Monoclinic HfGeO4 from first principles

This crystal was built from HfTiO4 (Pc; itself made from HfO2 by substitution) by replacing Ti by Ge.

Method
Structure relaxed by PBE in the program VASP. Relaxed separately: the machine-learned potential SevenNet-l3i5.

Computing times, on virtual CPUs of a shared server
Method | k-points | One run
PBE (VASP) | 7×6×6 | 4 min on 2 CPUs
SevenNet-l3i5 | n/a | 1 s on 1 CPU
One run is the wall time to compute the 12-atom cell from scratch, at fixed geometry with those k-points, plus any analysis of its bands, orbitals and charges, which differs between methods.

Structure
The crystal is monoclinic (Pc). Its primitive cell in extended XYZ format, in Å:
12
Lattice="-4.8812 0 -0.0028 0 -4.9492 0 -0.6041 0 5.3154" pbc="T T T"
O -2.132 -4.624 1.857
O -4.375 -4.76 0.686
O -2.866 -2.779 3.643
O -5.389 -2.229 4.57
O -5.087 -2.72 1.912
O -2.564 -2.17 0.985
O -2.434 -0.325 4.514
O -4.677 -0.189 3.344
Ge -3.745 -3.879 2.365
Ge -4.047 -1.07 5.022
Hf -1.191 -3.557 0.158
Hf -1.493 -1.392 2.816

Hf has 7 O at 2.06 to 2.26 Å; Ge has 5 O at 1.83 to 2.00 Å.

Stability
At 0 K, SevenNet-l3i5 finds no imaginary vibration at the zone centre.

Properties
Property | Method and value
Band gap (eV) | PBE gives 3.40
Formation energy (eV/atom) | PBE gives −2.555, SevenNet-l3i5 gives −2.544
Volume per atom (Å³) | PBE gives 10.70, SevenNet-l3i5 gives 10.73
Bulk modulus (GPa) | SevenNet-l3i5 gives 197
Harmonic-mean electron mass (m_e) | PBE gives 0.530

In PBE the gap is nearly direct; the valence edge is mainly O p; the conduction edge is mainly Ge s, O p and O s.

Experiment
A sample of this composition has been made, with a cell that fits I41/a (quoted by Shwetha et al., 2014).